Relaxed structures: TaNbN2

In TaNbN2, every Nb atom was replaced by V, Mo or W. Each began in the structure of TaNbN2, and the atoms and the lattice relaxed within its symmetry.

TaNbN2 (Pmm2), relaxed in PBE (VASP):
{"group": "Pmm2", "cell": {"a": 2.891, "b": 2.957, "c": 5.119}, "sites": [["N", "1a", 0, 0, 0.3297], ["N", "1b", 0, 0.5, 0.8369], ["Nb", "1c", 0.5, 0, 0.6677], ["Ta", "1d", 0.5, 0.5, 0.1658]]}

TaWN2 (Pmm2), relaxed in PBE (VASP):
{"group": "Pmm2", "cell": {"a": 2.893, "b": 2.916, "c": 5.048}, "sites": [["N", "1a", 0, 0, 0.3341], ["N", "1b", 0, 0.5, 0.8317], ["Ta", "1d", 0.5, 0.5, 0.1657], ["W", "1c", 0.5, 0, 0.6685]]}

TaMoN2 (Pmm2), held on the lattice of TaNbN2, relaxed in PBE (VASP):
{"group": "Pmm2", "cell": {"a": 2.891, "b": 2.957, "c": 5.119}, "sites": [["Mo", "1c", 0.5, 0, 0.6719], ["N", "1a", 0, 0, 0.3275], ["N", "1b", 0, 0.5, 0.8358], ["Ta", "1d", 0.5, 0.5, 0.1648]]}
